La2TiGaS6 (Fm-3m)

La2TiGaS6 was modelled from La2TiFeS6 (Fm-3m; itself made from La2CoTiO6 by substitution) by replacing Fe by Ga.

Method
PBEsol: plane-wave DFT (VASP), gave the structure
SevenNet-l3i5: machine-learned potential, relaxed for itself
PBE: plane-wave DFT (GPAW), relaxed for itself

Computing times, on virtual CPUs of a shared server
Method | k-points | One run
PBEsol (VASP) | 6×6×6 | not given
PBE (GPAW) | 6×6×6 | 4.8 min on 2 CPUs
rSCAN (GPAW) | 6×6×6 | 5.2 min on 4 CPUs
SevenNet-l3i5 | n/a | under 1 s on 1 CPU
One run is the wall time to compute the 10-atom cell from scratch, at fixed geometry with those k-points, plus any analysis of its bands, orbitals and charges, which differs between methods.

A machine-learned potential finds that this structure, once disturbed, distorts and gains at least 253 meV per atom. The density of states is a broadened average over interpolated bands, and can be 20% or more from the value at the Fermi level itself. The formation energy's elemental references include the S8 molecule.

Structure
The crystal is cubic (Fm-3m). Its primitive cell in extended XYZ format, in Å:
10
Lattice="0 4.6714 4.6714 4.6714 0 4.6714 4.6714 4.6714 0" pbc="T T T"
S 4.671 2.344 4.671
S 6.999 4.671 4.671
S 4.671 6.999 4.671
S 2.344 4.671 4.671
S 4.671 4.671 6.999
S 4.671 4.671 2.344
Ti 0 0 0
Ga 4.671 4.671 4.671
La 7.007 7.007 7.007
La 2.336 2.336 2.336

Properties
Formation energy (eV/atom): PBEsol gives −1.365, SevenNet-l3i5 gives −1.340, PBE gives −1.308
Volume per atom (Å³): PBEsol gives 20.39, SevenNet-l3i5 gives 21.25, PBE gives 21.46
Density of states at E_F (states/eV per atom): PBEsol gives 0.54, PBE gives 0.60

It has no band gap in PBEsol.

Stability
At 0 K, SevenNet-l3i5 finds it unstable, with imaginary vibration at the zone centre (down to 167i cm⁻¹).